Relaxed structures: In3GaAs4

In In3GaAs4, every As atom was replaced by N or P. Each began in the structure of In3GaAs4, and the atoms and the lattice relaxed within its symmetry.

In3GaAs4 (R3m), relaxed in WC (SIESTA):
{"group": "R3m", "cell": {"a": 4.261, "c": 41.79}, "sites": [["As", "3a", 0, 0, 0.2533], ["As", "3a", 0, 0, 0.5009], ["As", "3a", 0, 0, 0.7488], ["As", "3a", 0, 0, 0.9967], ["Ga", "3a", 0, 0, 0.9375], ["In", "3a", 0, 0, 0.1898], ["In", "3a", 0, 0, 0.4376], ["In", "3a", 0, 0, 0.6855]]}

In3GaN4 (R3m), relaxed in PBE (VASP):
{"group": "R3m", "cell": {"a": 3.485, "c": 34.276}, "sites": [["Ga", "3a", 0, 0, 0.0616], ["In", "3a", 0, 0, 0.3155], ["In", "3a", 0, 0, 0.5625], ["In", "3a", 0, 0, 0.8094], ["N", "3a", 0, 0, 0.0048], ["N", "3a", 0, 0, 0.2521], ["N", "3a", 0, 0, 0.499], ["N", "3a", 0, 0, 0.7452]]}

In3GaN4 (R3m), relaxed in WC (SIESTA):
{"group": "R3m", "cell": {"a": 3.466, "c": 34.137}, "sites": [["Ga", "3a", 0, 0, 0.0617], ["In", "3a", 0, 0, 0.3156], ["In", "3a", 0, 0, 0.5624], ["In", "3a", 0, 0, 0.8091], ["N", "3a", 0, 0, 0.0049], ["N", "3a", 0, 0, 0.2522], ["N", "3a", 0, 0, 0.499], ["N", "3a", 0, 0, 0.7451]]}

In3GaP4 (R3m), relaxed in PBE (VASP):
{"group": "R3m", "cell": {"a": 4.135, "c": 40.587}, "sites": [["Ga", "3a", 0, 0, 0.0622], ["In", "3a", 0, 0, 0.3147], ["In", "3a", 0, 0, 0.5624], ["In", "3a", 0, 0, 0.8101], ["P", "3a", 0, 0, 0.0035], ["P", "3a", 0, 0, 0.2514], ["P", "3a", 0, 0, 0.4991], ["P", "3a", 0, 0, 0.7465]]}

In3GaP4 (R3m), held on the lattice of In3GaAs4, relaxed in PBE (VASP):
{"group": "R3m", "cell": {"a": 4.303, "c": 42.172}, "sites": [["Ga", "3a", 0, 0, 0.0618], ["In", "3a", 0, 0, 0.3147], ["In", "3a", 0, 0, 0.5626], ["In", "3a", 0, 0, 0.8105], ["P", "3a", 0, 0, 0.0032], ["P", "3a", 0, 0, 0.2512], ["P", "3a", 0, 0, 0.4991], ["P", "3a", 0, 0, 0.7468]]}

In3GaP4 (R3m), held on the lattice of In3GaAs4, relaxed in WC (SIESTA):
{"group": "R3m", "cell": {"a": 4.261, "c": 41.79}, "sites": [["Ga", "3a", 0, 0, 0.938], ["In", "3a", 0, 0, 0.1896], ["In", "3a", 0, 0, 0.4375], ["In", "3a", 0, 0, 0.6853], ["P", "3a", 0, 0, 0.2532], ["P", "3a", 0, 0, 0.5009], ["P", "3a", 0, 0, 0.7488], ["P", "3a", 0, 0, 0.9968]]}
